Relaxed structures: MgIn2

Films of MgIn2 with (010) faces were cut to different thicknesses. Each has the bulk's composition, and bare surfaces. Indices refer to the conventional cell of the ordered crystal (Cm). On the hexagonal axes of the simpler crystal in which Mg and In aren't told apart, (010) is of the type {11-20}. The in-plane lattice was held at the bulk's, and all atoms relaxed.

MgIn2 (Cm), relaxed in r2SCAN:
{"group": "Cm", "cell": {"a": 11.616, "b": 3.417, "c": 7.631, "beta": 105.36}, "sites": [["In", "2a", 0.0317, 0, 0.6166], ["In", "2a", 0.1587, 0.5, 0.3354], ["In", "2a", 0.2156, 0.5, 0.9333], ["In", "2a", 0.3806, 0, 0.2681], ["Mg", "2a", 0.3141, 0, 0.6588], ["Mg", "2a", 0.4957, 0.5, 0.0027]]}

MgIn2 (Cm), relaxed in PBEsol:
{"group": "Cm", "cell": {"a": 11.574, "b": 3.388, "c": 7.596, "beta": 105.2}, "sites": [["In", "2a", 0.0329, 0, 0.6141], ["In", "2a", 0.158, 0.5, 0.3362], ["In", "2a", 0.2147, 0.5, 0.9329], ["In", "2a", 0.3788, 0, 0.2674], ["Mg", "2a", 0.316, 0, 0.6607], ["Mg", "2a", 0.4961, 0.5, 0.0035]]}

The (010) surface of MgIn2 (Cm), 5.0 Å film, relaxed in r2SCAN:
18
Lattice="7.6295 0.0157 0 -3.1058 11.1953 0 0 0 16.3483" pbc="T T F"
In 1.453 5.096 6.435
In 5.095 1.32 6.45
In -2.103 8.736 6.485
In 2.58 9.525 6.53
Mg 2.162 2.136 6.624
Mg -1.496 5.78 6.642
Mg 0.014 0.156 8.174
In -0.408 3.14 8.174
In 4.12 3.902 8.174
In 3.464 6.856 8.174
Mg 0.507 7.682 8.174
In -0.121 10.695 8.174
Mg 2.162 2.136 9.724
Mg -1.496 5.78 9.706
In 2.58 9.525 9.818
In 5.095 1.32 9.898
In 1.453 5.096 9.914
In -2.103 8.736 9.863

The (010) surface of MgIn2 (Cm), 5.0 Å film, relaxed in PBEsol:
18
Lattice="7.5963 0.0273 0 -3.0751 11.1579 0 0 0 16.3483" pbc="T T F"
In 5.088 1.342 6.473
In 1.478 5.082 6.457
In -2.075 8.72 6.502
In 2.568 9.504 6.546
Mg 2.133 2.111 6.614
Mg -1.492 5.747 6.628
Mg 0.019 0.151 8.174
In -0.399 3.148 8.174
In 4.092 3.892 8.174
In 3.477 6.862 8.174
Mg 0.501 7.641 8.174
In -0.079 10.663 8.174
Mg 2.133 2.111 9.735
Mg -1.492 5.747 9.721
In -2.075 8.72 9.846
In 2.568 9.504 9.803
In 5.088 1.342 9.875
In 1.478 5.082 9.891

The (010) surface of MgIn2 (Cm), 6.7 Å film, relaxed in r2SCAN:
24
Lattice="7.6295 0.0157 0 -3.1058 11.1953 0 0 0 18.0225" pbc="T T F"
In 2.466 9.495 5.982
In -2.07 8.636 6.444
In 1.352 5.091 6.504
In 5.108 1.369 6.638
Mg 2.35 2.343 6.932
Mg -1.534 5.69 7.117
Mg 0.028 0.079 7.64
Mg 0.541 7.765 7.827
In 3.441 6.889 7.855
In -0.169 10.747 8.076
In -0.368 3.016 8.195
In 4.162 3.961 8.71
In 2.609 9.559 9.312
In -1.921 8.613 9.827
In 1.384 5.149 9.947
In 4.994 1.291 10.168
Mg 2.094 2.167 10.196
Mg -1.525 5.676 10.383
Mg 0.019 0.092 10.905
Mg 0.797 7.941 11.091
In 3.555 6.967 11.385
In -0.201 10.689 11.518
In -0.517 3.038 11.578
In 4.019 3.897 12.04

The (010) surface of MgIn2 (Cm), 6.7 Å film, relaxed in PBEsol:
24
Lattice="7.5963 0.0273 0 -3.0751 11.1579 0 0 0 18.0225" pbc="T T F"
In 2.455 9.379 6.191
In 5.056 1.34 6.499
In 1.498 5.168 6.579
In -2.046 8.636 6.6
Mg 2.26 2.269 6.757
Mg -1.482 5.695 6.969
Mg 7.553 0.118 7.808
In -0.139 10.702 8.046
In -0.381 3.071 8.075
In 3.535 6.936 8.146
Mg 0.53 7.695 8.057
In 4.097 3.931 8.45
In 2.559 9.51 9.573
In 5.073 1.357 9.877
In -1.918 8.65 9.947
Mg 2.068 2.116 9.966
In 1.399 5.124 9.976
Mg 6.015 5.697 10.214
Mg 0.055 0.116 11.053
Mg 0.723 7.848 11.266
In -0.509 3.057 11.422
In -0.04 10.747 11.443
In 3.518 6.919 11.523
In 3.993 3.8 11.832

The (010) surface of MgIn2 (Cm), 8.4 Å film, relaxed in r2SCAN:
30
Lattice="7.6295 0.0157 0 -3.1058 11.1953 0 0 0 19.6966" pbc="T T F"
In -2.016 8.733 6.635
In 2.454 9.459 6.551
In 5.12 1.366 6.65
In 1.47 5.158 6.68
Mg 2.183 2.184 6.793
Mg -1.489 5.774 6.805
In -0.406 3.083 8.124
In -0.119 10.733 8.089
Mg 7.61 0.07 8.172
In 4.113 3.928 8.207
In 3.54 6.967 8.163
Mg 0.522 7.701 8.164
In 5.175 1.34 9.848
Mg 2.056 2.009 9.848
In 1.397 5.158 9.848
Mg 6.037 5.728 9.848
In -1.909 8.743 9.848
In 2.437 9.459 9.848
Mg 7.61 0.07 11.524
In 4.113 3.928 11.489
In 3.54 6.967 11.534
Mg 0.522 7.701 11.533
In -0.406 3.083 11.572
In -0.119 10.733 11.607
Mg 2.183 2.184 12.904
Mg -1.489 5.774 12.892
In 5.12 1.366 13.046
In 1.47 5.158 13.017
In -2.016 8.733 13.062
In 2.454 9.459 13.146

The (010) surface of MgIn2 (Cm), 8.4 Å film, relaxed in PBEsol:
30
Lattice="7.5963 0.0273 0 -3.0751 11.1579 0 0 0 19.6966" pbc="T T F"
In 2.45 9.432 6.583
In 5.1 1.369 6.68
In 1.489 5.152 6.704
In -1.988 8.721 6.658
Mg 2.152 2.152 6.793
Mg -1.481 5.747 6.793
In -0.402 3.095 8.136
In -0.083 10.698 8.13
Mg 7.575 0.088 8.18
In 4.085 3.918 8.203
In 3.55 6.96 8.178
Mg 0.523 7.666 8.185
In 5.156 1.365 9.848
Mg 2.042 2.006 9.848
In 1.438 5.144 9.848
Mg 6.026 5.7 9.848
In -1.903 8.712 9.848
In 2.439 9.441 9.848
Mg 7.575 0.088 11.517
In 4.085 3.918 11.493
In 3.55 6.96 11.519
Mg 0.523 7.666 11.512
In -0.402 3.095 11.56
In -0.083 10.698 11.567
Mg 2.152 2.152 12.904
Mg -1.481 5.747 12.904
In 5.1 1.369 13.017
In 1.489 5.152 12.993
In -1.988 8.721 13.038
In 2.45 9.432 13.114

The (010) surface of MgIn2 (Cm), 10.0 Å film, relaxed in r2SCAN:
36
Lattice="7.6295 0.0157 0 -3.1058 11.1953 0 0 0 21.3708" pbc="T T F"
In 5.14 1.441 6.532
In -2.051 8.732 6.59
In 2.445 9.503 6.619
Mg 2.217 2.254 6.71
In 1.48 5.187 6.662
Mg -1.491 5.766 6.865
In -0.145 10.766 7.902
In -0.38 3.098 8.03
Mg -0.022 0.078 8.117
In 3.565 6.946 8.106
Mg 0.503 7.695 8.234
In 4.118 3.913 8.3
In 5.174 1.305 9.817
Mg 2.027 2.02 9.845
In -1.952 8.708 9.88
In 2.472 9.414 9.877
In 1.438 5.154 9.951
Mg 6.053 5.655 10
Mg 7.605 0.057 11.371
In -0.115 10.752 11.419
In -0.399 3.11 11.491
In 4.025 3.817 11.494
Mg 0.474 7.617 11.526
In 3.621 6.902 11.554
Mg 2.056 2.097 13.137
In 2.565 9.511 13.071
In 5.118 1.348 13.265
Mg -1.575 5.676 13.254
In -1.932 8.696 13.341
In 1.408 5.168 13.469
Mg 0.062 0.168 14.505
Mg 0.664 7.852 14.661
In -0.073 10.785 14.709
In -0.498 3.134 14.78
In 3.998 3.905 14.752
In 3.588 7.039 14.839

The (010) surface of MgIn2 (Cm), 10.0 Å film, relaxed in PBEsol:
36
Lattice="7.5963 0.0273 0 -3.0751 11.1579 0 0 0 21.3708" pbc="T T F"
In 5.12 1.43 6.61
In -2.019 8.717 6.642
In 2.445 9.451 6.617
Mg 2.179 2.202 6.742
In 1.517 5.168 6.697
Mg -1.484 5.728 6.831
In -0.095 10.73 8.023
Mg 7.567 0.104 8.141
In -0.378 3.115 8.089
In 3.579 6.944 8.164
Mg 0.498 7.654 8.232
In 4.089 3.911 8.298
In 5.154 1.342 9.852
Mg 2.019 2.018 9.872
In 1.458 5.148 9.941
In -1.935 8.701 9.893
In 2.462 9.411 9.858
Mg 6.027 5.65 9.979
Mg 7.565 0.071 11.392
In -0.079 10.727 11.43
In -0.397 3.122 11.478
In 3.999 3.832 11.513
In 3.616 6.921 11.519
Mg 0.481 7.597 11.499
Mg 2.035 2.075 13.139
In 2.551 9.49 13.073
In 5.116 1.365 13.207
Mg 6.03 5.683 13.23
In 1.443 5.151 13.348
In -1.916 8.694 13.281
Mg 0.054 0.149 14.54
Mg 0.641 7.781 14.629
In -0.481 3.138 14.729
In -0.021 10.747 14.674
In 3.983 3.873 14.754
In 3.583 7.009 14.761
